Computed properties of GaBN2 (C2/m)

GaBN2 was modelled from AlBN2 (C2/m; itself made from BN by substitution) by replacing Al by Ga.

We optimised the atoms and lattice with plane-wave r2SCAN+rVV10 in VASP, keeping the symmetry. For comparison we relaxed it with rev-vdW-DF2 (VASP).

Computing times, on virtual CPUs of a shared Intel Xeon server
Method | k-points | One run
r2SCAN+rVV10 (VASP) | 14×9×14 | 3.5 min on 8 CPUs
rev-vdW-DF2 (VASP) | 14×9×14 | 3 min on 6 CPUs
One run is the wall time to compute the 8-atom cell from scratch, at fixed geometry with those k-points, plus any analysis of its bands, orbitals and charges, which differs between methods.

A machine-learned potential finds that this structure, once disturbed, distorts and gains at least 226 meV per atom.

The crystal is monoclinic (C2/m). Its primitive cell in POSCAR format:
GaBN2
1.0
0 2.7684 0
-1.3246 0 4.8793
6.6839 -1.3842 -0.3005
B N Ga
2 4 2
Direct
0.1267 0.1736 0.2533
0.8733 0.8264 0.7467
0.6323 0.0426 0.2647
0.3677 0.9574 0.7353
0.1183 0.4455 0.2367
0.8817 0.5545 0.7633
0.3711 0.3232 0.7421
0.6289 0.6768 0.2579

Ga has 3 N at 1.79 to 1.84 Å; B has 3 N at 1.41 to 1.55 Å.

Property | r2SCAN+rVV10 | rev-vdW-DF2
Band gap (eV) | 2.76 | 2.36
Formation energy (eV/atom) | −0.592 | −0.515
Volume per atom (Å³) | 11.15 | 11.43
Harmonic-mean electron mass (m_e) | 0.464 | n/a

In r2SCAN+rVV10 the gap is nearly direct; the valence edge is mainly N p.